Relaxed structures: Nb

One point defect at a time was put into strained Nb: Nb vacancy; Nb interstitial; N interstitial. The perfect cell has 32 atoms. Its lattice was held, and the atoms relaxed.

Nb (I4/mmm), under +1.5% of biaxial strain in the (001) plane, relaxed in PBEsol:
{"group": "I4/mmm", "cell": {"a": 3.319, "c": 3.214}, "sites": [["Nb", "2a", 0, 0, 0]]}

A neutral Nb vacancy in Nb (I4/mmm), under +1.5% of biaxial strain in the (001) plane, 32-atom cell, relaxed in PBEsol:
{"group": "I4/mmm", "cell": {"a": 9.388, "c": 12.855}, "sites": [["Nb", "2b", 0, 0, 0.5], ["Nb", "4c", 0, 0.5, 0], ["Nb", "4d", 0, 0.5, 0.25], ["Nb", "4e", 0, 0, 0.2519], ["Nb", "8f", 0.25, 0.25, 0.25], ["Nb", "8h", 0.2411, 0.2411, 0.5], ["Nb", "16n", 0, 0.2401, 0.1176], ["Nb", "16n", 0, 0.2542, 0.3707]]}

A neutral Nb interstitial in Nb (I4/mmm), under +1.5% of biaxial strain in the (001) plane, 32-atom cell, relaxed in PBEsol:
{"group": "C2/m", "cell": {"a": 15.918, "b": 9.388, "c": 9.388, "beta": 126.14}, "sites": [["Nb", "2a", 0, 0, 0], ["Nb", "2b", 0, 0.5, 0], ["Nb", "2d", 0, 0.5, 0.5], ["Nb", "4e", 0.25, 0.25, 0], ["Nb", "4f", 0.25, 0.25, 0.5], ["Nb", "4i", 0.0567, 0, 0.4563], ["Nb", "4i", 0.1222, 0.5, 0.8784], ["Nb", "4i", 0.1233, 0.5, 0.3754], ["Nb", "4i", 0.1259, 0, 0.8681], ["Nb", "4i", 0.1545, 0, 0.3388], ["Nb", "4i", 0.239, 0.5, 0.7689], ["Nb", "4i", 0.2427, 0.5, 0.2462], ["Nb", "8j", 0.0024, 0.2546, 0.246], ["Nb", "8j", 0.122, 0.2531, 0.6309], ["Nb", "8j", 0.1255, 0.2514, 0.1217]]}

A neutral N interstitial in Nb (I4/mmm), under +1.5% of biaxial strain in the (001) plane, 32-atom cell, relaxed in PBEsol:
{"group": "Fmmm", "cell": {"a": 12.855, "b": 13.276, "c": 13.276}, "sites": [["N", "4b", 0, 0, 0.5], ["Nb", "8i", 0, 0, 0.116], ["Nb", "8i", 0, 0, 0.3464], ["Nb", "16j", 0.25, 0.25, 0.1253], ["Nb", "16m", 0, 0.2484, 0.375], ["Nb", "16n", 0.25, 0, 0.1251], ["Nb", "16o", 0.1192, 0.118, 0.5], ["Nb", "16o", 0.1285, 0.1291, 0], ["Nb", "32p", 0.127, 0.1273, 0.2443]]}
